Relaxed structures: LiAuP2

In LiAuP2, one Au atom in 12 was replaced by Zn, Cd or Hg. All runs used one cell of 48 atoms, in which the atoms and the lattice relaxed.

Zn substituting for Au in LiAuP2 (C2/m), 1 in 12, relaxed in r2SCAN:
48
Lattice="0.0001 -9.7726 0 -7.0672 -4.8862 5.1069 -4.2616 0 -10.2135" pbc="T T T"
Zn -5.495 -9.192 -7.669
Au -5.494 -6.535 -7.67
Au -5.492 -3.391 -7.671
P -8.694 -11.427 -5.77
P -4.139 -9.744 -5.83
P -8.659 -8.198 -5.794
P -4.089 -6.51 -5.78
P -8.656 -4.91 -5.814
P -4.066 -3.276 -5.817
Li -2.139 -8.146 -5.117
Li -6.72 -6.522 -5.072
Li -2.128 -4.891 -5.069
Li -6.719 -3.269 -5.114
Li -6.753 -9.818 -4.926
P -9.358 -6.541 -4.465
P -4.761 -1.636 -4.468
P -9.393 -13.084 -4.441
P -9.397 -9.796 -4.421
P -4.778 -8.145 -4.422
P -4.776 -4.87 -4.432
Au -7.984 -13.068 -2.561
Au -3.361 -8.194 -2.564
Au -7.973 -6.535 -2.566
Au -3.363 -4.843 -2.564
Au -3.362 -1.593 -2.564
Au -7.999 -9.786 -2.53
P -6.553 -13.038 -0.699
P -6.552 -9.784 -0.678
P -1.946 -8.145 -0.704
P -6.553 -6.532 -0.695
P -1.949 -4.87 -0.696
P -1.963 -1.635 -0.659
Li -4.597 -4.891 -0.057
Li -4.593 -11.415 -0.011
Li -4.585 -8.146 -0.018
Li -9.199 -6.529 -0.01
P -7.239 -11.419 0.674
P -2.586 -9.745 0.702
P -7.238 -8.152 0.678
P -2.636 -6.51 0.653
P -7.24 -4.898 0.657
P -2.658 -3.276 0.689
Au -5.819 -11.421 2.545
Au -5.805 -8.182 2.539
Au -5.794 -4.899 2.509
Li -7.039 -4.932 4.907
Li -7.072 -11.408 5.052
Li -7.071 -8.155 5.088

Cd substituting for Au in LiAuP2 (C2/m), 1 in 12, relaxed in r2SCAN:
{"group": "C2/m", "cell": {"a": 17.381, "b": 9.758, "c": 11.127, "beta": 103.38}, "sites": [["Au", "2b", 0, 0.5, 0], ["Au", "4g", 0, 0.1728, 0], ["Au", "4h", 0, 0.3334, 0.5], ["Au", "4i", 0.2437, 0.5, 0.7492], ["Au", "8j", 0.2476, 0.1656, 0.748], ["Cd", "2c", 0, 0, 0.5], ["Li", "4i", 0.1236, 0.5, 0.8804], ["Li", "4i", 0.1341, 0, 0.3555], ["Li", "8j", 0.1256, 0.1697, 0.8801], ["Li", "8j", 0.1257, 0.3343, 0.3725], ["P", "4i", 0.0337, 0.5, 0.2175], ["P", "4i", 0.0344, 0, 0.7283], ["P", "4i", 0.2128, 0.5, 0.5317], ["P", "4i", 0.2176, 0, 0.0339], ["P", "8j", 0.0347, 0.3327, 0.7174], ["P", "8j", 0.0354, 0.1692, 0.216], ["P", "8j", 0.2158, 0.1646, 0.5306], ["P", "8j", 0.2162, 0.3328, 0.0347]]}

Cd substituting for Au in LiAuP2 (C2/m), 1 in 12, relaxed in PBEsol:
{"group": "C2/m", "cell": {"a": 16.884, "b": 9.629, "c": 11.074, "beta": 102.6}, "sites": [["Au", "2b", 0, 0.5, 0], ["Au", "4g", 0, 0.1739, 0], ["Au", "4h", 0, 0.3354, 0.5], ["Au", "4i", 0.2431, 0.5, 0.7494], ["Au", "8j", 0.2471, 0.1655, 0.7478], ["Cd", "2c", 0, 0, 0.5], ["Li", "4i", 0.1238, 0.5, 0.8807], ["Li", "4i", 0.1329, 0, 0.3582], ["Li", "8j", 0.1254, 0.334, 0.3723], ["Li", "8j", 0.1256, 0.1699, 0.8801], ["P", "4i", 0.0349, 0.5, 0.2169], ["P", "4i", 0.0364, 0, 0.7278], ["P", "4i", 0.2106, 0.5, 0.5325], ["P", "4i", 0.2158, 0, 0.0345], ["P", "8j", 0.0367, 0.1697, 0.2155], ["P", "8j", 0.0371, 0.333, 0.7168], ["P", "8j", 0.2144, 0.1641, 0.531], ["P", "8j", 0.2147, 0.3328, 0.0357]]}

Hg substituting for Au in LiAuP2 (C2/m), 1 in 12, relaxed in r2SCAN:
{"group": "C2/m", "cell": {"a": 17.409, "b": 9.768, "c": 11.102, "beta": 103.19}, "sites": [["Au", "2b", 0, 0.5, 0], ["Au", "4g", 0, 0.1697, 0], ["Au", "4h", 0, 0.3363, 0.5], ["Au", "4i", 0.2452, 0.5, 0.7497], ["Au", "8j", 0.2482, 0.1658, 0.7483], ["Hg", "2c", 0, 0, 0.5], ["Li", "4i", 0.1239, 0.5, 0.8798], ["Li", "4i", 0.1332, 0, 0.3594], ["Li", "8j", 0.1255, 0.3345, 0.3737], ["Li", "8j", 0.1261, 0.1716, 0.8789], ["P", "4i", 0.0341, 0.5, 0.2172], ["P", "4i", 0.0349, 0, 0.7268], ["P", "4i", 0.2133, 0.5, 0.5321], ["P", "4i", 0.2168, 0, 0.0332], ["P", "8j", 0.0346, 0.3335, 0.7175], ["P", "8j", 0.0352, 0.1686, 0.2167], ["P", "8j", 0.2159, 0.165, 0.5308], ["P", "8j", 0.2162, 0.3331, 0.0344]]}

Hg substituting for Au in LiAuP2 (C2/m), 1 in 12, relaxed in PBEsol:
{"group": "C2/m", "cell": {"a": 16.919, "b": 9.637, "c": 11.051, "beta": 102.44}, "sites": [["Au", "2b", 0, 0.5, 0], ["Au", "4g", 0, 0.1702, 0], ["Au", "4h", 0, 0.3378, 0.5], ["Au", "4i", 0.2448, 0.5, 0.7499], ["Au", "8j", 0.2479, 0.1656, 0.7482], ["Hg", "2c", 0, 0, 0.5], ["Li", "4i", 0.1241, 0.5, 0.8799], ["Li", "4i", 0.1319, 0, 0.3618], ["Li", "8j", 0.1254, 0.3341, 0.3735], ["Li", "8j", 0.1259, 0.1717, 0.879], ["P", "4i", 0.0355, 0.5, 0.2166], ["P", "4i", 0.0367, 0, 0.7262], ["P", "4i", 0.2111, 0.5, 0.5329], ["P", "4i", 0.215, 0, 0.0337], ["P", "8j", 0.0366, 0.169, 0.2162], ["P", "8j", 0.0367, 0.3338, 0.717], ["P", "8j", 0.2145, 0.1645, 0.5313], ["P", "8j", 0.2147, 0.3331, 0.0352]]}
